Relaxed structures: Sr2HgGe

In Sr2HgGe, a fraction x of the Sr atoms was replaced by Ca. Every composition used one cell of 8 atoms with 4 of these sites, and the atoms and the lattice relaxed.

Sr2HgGe (I4/mmm), relaxed in r2SCAN (our DFT code):
{"group": "I4/mmm", "cell": {"a": 5.534, "c": 7.752}, "sites": [["Ge", "2b", 0, 0, 0.5], ["Hg", "2a", 0, 0, 0], ["Sr", "4d", 0, 0.5, 0.25]]}

Sr2HgGe (I4/mmm), relaxed in PBEsol (our DFT code):
{"group": "I4/mmm", "cell": {"a": 5.47, "c": 7.647}, "sites": [["Ge", "2b", 0, 0, 0.5], ["Hg", "2a", 0, 0, 0], ["Sr", "4d", 0, 0.5, 0.25]]}

Sr2HgGe (I4/mmm), relaxed in WC (GPAW):
{"group": "I4/mmm", "cell": {"a": 5.486, "c": 7.667}, "sites": [["Ge", "2b", 0, 0, 0.5], ["Hg", "2a", 0, 0, 0], ["Sr", "4d", 0, 0.5, 0.25]]}

Sr2HgGe (I4/mmm), relaxed in MS-B86bl (VASP):
{"group": "I4/mmm", "cell": {"a": 5.605, "c": 7.784}, "sites": [["Ge", "2b", 0, 0, 0.5], ["Hg", "2a", 0, 0, 0], ["Sr", "4d", 0, 0.5, 0.25]]}

Sr2HgGe (I4/mmm), relaxed in SCAN (VASP):
{"group": "I4/mmm", "cell": {"a": 5.515, "c": 7.71}, "sites": [["Ge", "2b", 0, 0, 0.5], ["Hg", "2a", 0, 0, 0], ["Sr", "4d", 0, 0.5, 0.25]]}

Sr2HgGe (I4/mmm), relaxed in LDA (SIESTA):
{"group": "I4/mmm", "cell": {"a": 5.394, "c": 7.543}, "sites": [["Ge", "2b", 0, 0, 0.5], ["Hg", "2a", 0, 0, 0], ["Sr", "4d", 0, 0.5, 0.25]]}

Sr3CaHg2Ge2 (P-4m2), relaxed in PBEsol (our DFT code):
{"group": "P-4m2", "cell": {"a": 5.407, "c": 7.547}, "sites": [["Ca", "1b", 0.5, 0.5, 0], ["Ge", "2g", 0, 0.5, 0.7611], ["Hg", "2g", 0, 0.5, 0.2374], ["Sr", "1a", 0, 0, 0], ["Sr", "1c", 0.5, 0.5, 0.5], ["Sr", "1d", 0, 0, 0.5]]}

Sr3CaHg2Ge2 (P-4m2), relaxed in MS-B86bl (VASP):
{"group": "P-4m2", "cell": {"a": 5.523, "c": 7.742}, "sites": [["Ca", "1b", 0.5, 0.5, 0], ["Ge", "2g", 0, 0.5, 0.7563], ["Hg", "2g", 0, 0.5, 0.2377], ["Sr", "1a", 0, 0, 0], ["Sr", "1c", 0.5, 0.5, 0.5], ["Sr", "1d", 0, 0, 0.5]]}

Sr3CaHg2Ge2 (P-4m2), relaxed in SCAN (VASP):
{"group": "P-4m2", "cell": {"a": 5.449, "c": 7.596}, "sites": [["Ca", "1b", 0.5, 0.5, 0], ["Ge", "2g", 0, 0.5, 0.7625], ["Hg", "2g", 0, 0.5, 0.2354], ["Sr", "1a", 0, 0, 0], ["Sr", "1c", 0.5, 0.5, 0.5], ["Sr", "1d", 0, 0, 0.5]]}

Sr3CaHg2Ge2 (P-4m2), relaxed in HSE06 (our DFT code):
{"group": "P-4m2", "cell": {"a": 5.472, "c": 7.757}, "sites": [["Ca", "1b", 0.5, 0.5, 0], ["Ge", "2g", 0, 0.5, 0.7606], ["Hg", "2g", 0, 0.5, 0.2384], ["Sr", "1a", 0, 0, 0], ["Sr", "1c", 0.5, 0.5, 0.5], ["Sr", "1d", 0, 0, 0.5]]}

Sr3CaHg2Ge2 (P-4m2), relaxed in LDA (SIESTA):
{"group": "P-4m2", "cell": {"a": 5.332, "c": 7.421}, "sites": [["Ca", "1b", 0.5, 0.5, 0], ["Ge", "2g", 0, 0.5, 0.761], ["Hg", "2g", 0, 0.5, 0.2364], ["Sr", "1a", 0, 0, 0], ["Sr", "1c", 0.5, 0.5, 0.5], ["Sr", "1d", 0, 0, 0.5]]}

SrCaHgGe (I-4m2), relaxed in r2SCAN (our DFT code):
{"group": "I-4m2", "cell": {"a": 5.398, "c": 7.551}, "sites": [["Ca", "2d", 0, 0.5, 0.75], ["Ge", "2b", 0, 0, 0.5], ["Hg", "2a", 0, 0, 0], ["Sr", "2c", 0, 0.5, 0.25]]}

SrCaHgGe (I-4m2), relaxed in PBEsol (our DFT code):
{"group": "I-4m2", "cell": {"a": 5.341, "c": 7.456}, "sites": [["Ca", "2d", 0, 0.5, 0.75], ["Ge", "2b", 0, 0, 0.5], ["Hg", "2a", 0, 0, 0], ["Sr", "2c", 0, 0.5, 0.25]]}

SrCaHgGe (I-4m2), relaxed in WC (GPAW):
{"group": "I-4m2", "cell": {"a": 5.358, "c": 7.477}, "sites": [["Ca", "2d", 0, 0.5, 0.75], ["Ge", "2b", 0, 0, 0.5], ["Hg", "2a", 0, 0, 0], ["Sr", "2c", 0, 0.5, 0.25]]}

SrCaHgGe (I-4m2), relaxed in MS-B86bl (VASP):
{"group": "I-4m2", "cell": {"a": 5.444, "c": 7.594}, "sites": [["Ca", "2d", 0, 0.5, 0.75], ["Ge", "2b", 0, 0, 0.5], ["Hg", "2a", 0, 0, 0], ["Sr", "2c", 0, 0.5, 0.25]]}

SrCaHgGe (I-4m2), relaxed in SCAN (VASP):
{"group": "I-4m2", "cell": {"a": 5.382, "c": 7.497}, "sites": [["Ca", "2d", 0, 0.5, 0.75], ["Ge", "2b", 0, 0, 0.5], ["Hg", "2a", 0, 0, 0], ["Sr", "2c", 0, 0.5, 0.25]]}

SrCaHgGe (I-4m2), relaxed in LDA (SIESTA):
{"group": "I-4m2", "cell": {"a": 5.262, "c": 7.344}, "sites": [["Ca", "2d", 0, 0.5, 0.75], ["Ge", "2b", 0, 0, 0.5], ["Hg", "2a", 0, 0, 0], ["Sr", "2c", 0, 0.5, 0.25]]}

SrCa3Hg2Ge2 (P-4m2), relaxed in PBEsol (our DFT code):
{"group": "P-4m2", "cell": {"a": 5.272, "c": 7.354}, "sites": [["Ca", "1a", 0, 0, 0], ["Ca", "1b", 0.5, 0.5, 0], ["Ca", "1d", 0, 0, 0.5], ["Ge", "2g", 0, 0.5, 0.7619], ["Hg", "2g", 0, 0.5, 0.2363], ["Sr", "1c", 0.5, 0.5, 0.5]]}

SrCa3Hg2Ge2 (P-4m2), relaxed in MS-B86bl (VASP):
{"group": "P-4m2", "cell": {"a": 5.376, "c": 7.517}, "sites": [["Ca", "1a", 0, 0, 0], ["Ca", "1b", 0.5, 0.5, 0], ["Ca", "1d", 0, 0, 0.5], ["Ge", "2g", 0, 0.5, 0.7514], ["Hg", "2g", 0, 0.5, 0.2368], ["Sr", "1c", 0.5, 0.5, 0.5]]}

SrCa3Hg2Ge2 (P-4m2), relaxed in SCAN (VASP):
{"group": "P-4m2", "cell": {"a": 5.307, "c": 7.376}, "sites": [["Ca", "1a", 0, 0, 0], ["Ca", "1b", 0.5, 0.5, 0], ["Ca", "1d", 0, 0, 0.5], ["Ge", "2g", 0, 0.5, 0.7641], ["Hg", "2g", 0, 0.5, 0.233], ["Sr", "1c", 0.5, 0.5, 0.5]]}

SrCa3Hg2Ge2 (P-4m2), relaxed in HSE06 (our DFT code):
{"group": "P-4m2", "cell": {"a": 5.33, "c": 7.564}, "sites": [["Ca", "1a", 0, 0, 0], ["Ca", "1b", 0.5, 0.5, 0], ["Ca", "1d", 0, 0, 0.5], ["Ge", "2g", 0, 0.5, 0.7615], ["Hg", "2g", 0, 0.5, 0.2377], ["Sr", "1c", 0.5, 0.5, 0.5]]}

SrCa3Hg2Ge2 (P-4m2), relaxed in LDA (SIESTA):
{"group": "P-4m2", "cell": {"a": 5.194, "c": 7.218}, "sites": [["Ca", "1a", 0, 0, 0], ["Ca", "1b", 0.5, 0.5, 0], ["Ca", "1d", 0, 0, 0.5], ["Ge", "2g", 0, 0.5, 0.7639], ["Hg", "2g", 0, 0.5, 0.2353], ["Sr", "1c", 0.5, 0.5, 0.5]]}

Ca2HgGe (I4/mmm), relaxed in r2SCAN (our DFT code):
{"group": "I4/mmm", "cell": {"a": 5.249, "c": 7.335}, "sites": [["Ca", "4d", 0, 0.5, 0.25], ["Ge", "2b", 0, 0, 0.5], ["Hg", "2a", 0, 0, 0]]}

Ca2HgGe (I4/mmm), relaxed in PBEsol (our DFT code):
{"group": "I4/mmm", "cell": {"a": 5.202, "c": 7.254}, "sites": [["Ca", "4d", 0, 0.5, 0.25], ["Ge", "2b", 0, 0, 0.5], ["Hg", "2a", 0, 0, 0]]}

Ca2HgGe (I4/mmm), relaxed in MS-B86bl (VASP):
{"group": "I4/mmm", "cell": {"a": 5.315, "c": 7.421}, "sites": [["Ca", "4d", 0, 0.5, 0.25], ["Ge", "2b", 0, 0, 0.5], ["Hg", "2a", 0, 0, 0]]}

Ca2HgGe (I4/mmm), relaxed in SCAN (VASP):
{"group": "I4/mmm", "cell": {"a": 5.23, "c": 7.271}, "sites": [["Ca", "4d", 0, 0.5, 0.25], ["Ge", "2b", 0, 0, 0.5], ["Hg", "2a", 0, 0, 0]]}

Ca2HgGe (I4/mmm), relaxed in LDA (SIESTA):
{"group": "I4/mmm", "cell": {"a": 5.115, "c": 7.126}, "sites": [["Ca", "4d", 0, 0.5, 0.25], ["Ge", "2b", 0, 0, 0.5], ["Hg", "2a", 0, 0, 0]]}
